Relaxed structures: Se

A uniaxial stress strained pure Se along [010]. Positive strain is tensile. The atoms and the rest of the lattice relaxed, so that the only stress is the imposed one.

Se (C2221), relaxed in LDA (GPAW) (doubtful: it relaxed to a cell whose proportions differ from the given one's by over 8%):
{"group": "C222_1", "cell": {"a": 5.149, "b": 9.042, "c": 4.221}, "sites": [["Se", "8c", 0.2145, 0.1123, 0.1661]]}

Se (C2221), -1% uniaxial strain along [010], relaxed in rev-vdW-DF2 (VASP):
{"group": "C222_1", "cell": {"a": 5.39, "b": 8.835, "c": 4.744}, "sites": [["Se", "8c", 0.2028, 0.1081, 0.6727]]}

Se (C2221), -1% uniaxial strain along [010], relaxed in LDA (GPAW) (doubtful: it relaxed to a cell whose proportions differ from the given one's by over 8%):
{"group": "C222_1", "cell": {"a": 5.158, "b": 8.952, "c": 4.268}, "sites": [["Se", "8c", 0.2138, 0.1124, 0.1675]]}

Se (C2221), -1% uniaxial strain along [010], relaxed in r2SCAN+D3(BJ) (GPAW) (doubtful: it relaxed to a cell whose proportions differ from the given one's by over 8%):
{"group": "C222_1", "cell": {"a": 5.461, "b": 8.386, "c": 5.044}, "sites": [["Se", "8c", 0.1935, 0.1053, 0.6693]]}

Se (C2221), -2% uniaxial strain along [010], relaxed in rev-vdW-DF2 (VASP):
{"group": "C222_1", "cell": {"a": 5.395, "b": 8.746, "c": 4.79}, "sites": [["Se", "8c", 0.2025, 0.1081, 0.6733]]}

Se (C2221), -2% uniaxial strain along [010], relaxed in LDA (GPAW) (doubtful: it relaxed to a cell whose proportions differ from the given one's by over 8%):
{"group": "C222_1", "cell": {"a": 5.166, "b": 8.862, "c": 4.32}, "sites": [["Se", "8c", 0.2131, 0.1124, 0.6691]]}

Se (C2221), -2% uniaxial strain along [010], relaxed in r2SCAN+D3(BJ) (GPAW) (doubtful: it relaxed to a cell whose proportions differ from the given one's by over 8%):
{"group": "C222_1", "cell": {"a": 5.465, "b": 8.301, "c": 5.077}, "sites": [["Se", "8c", 0.1933, 0.1056, 0.6695]]}

Se (C2221), -3% uniaxial strain along [010], relaxed in rev-vdW-DF2 (VASP):
{"group": "C222_1", "cell": {"a": 5.4, "b": 8.657, "c": 4.835}, "sites": [["Se", "8c", 0.2021, 0.1082, 0.6737]]}

Se (C2221), -3% uniaxial strain along [010], relaxed in LDA (GPAW) (doubtful: it relaxed to a cell whose proportions differ from the given one's by over 8%):
{"group": "C222_1", "cell": {"a": 5.175, "b": 8.771, "c": 4.38}, "sites": [["Se", "8c", 0.2124, 0.1123, 0.6706]]}

Se (C2221), -3% uniaxial strain along [010], relaxed in r2SCAN+D3(BJ) (GPAW) (doubtful: it relaxed to a cell whose proportions differ from the given one's by over 8%):
{"group": "C222_1", "cell": {"a": 5.468, "b": 8.217, "c": 5.112}, "sites": [["Se", "8c", 0.193, 0.1059, 0.6694]]}

Se (C2221), -3% uniaxial strain along [010], other dimensions held, relaxed in rev-vdW-DF2 (VASP):
{"group": "C222_1", "cell": {"a": 5.384, "b": 8.657, "c": 4.699}, "sites": [["Se", "8c", 0.2041, 0.1101, 0.6742]]}

Se (C2221), -3% uniaxial strain along [010], other dimensions held, relaxed in LDA (GPAW) (doubtful: it relaxed to a cell whose proportions differ from the given one's by over 8%):
{"group": "C222_1", "cell": {"a": 5.15, "b": 8.771, "c": 4.221}, "sites": [["Se", "8c", 0.2158, 0.1147, 0.6686]]}

Se (C2221), -3% uniaxial strain along [010], other dimensions held, relaxed in r2SCAN+D3(BJ) (GPAW) (doubtful: it relaxed to a cell whose proportions differ from the given one's by over 8%):
{"group": "C222_1", "cell": {"a": 5.457, "b": 8.217, "c": 5.009}, "sites": [["Se", "8c", 0.1946, 0.1069, 0.6717]]}
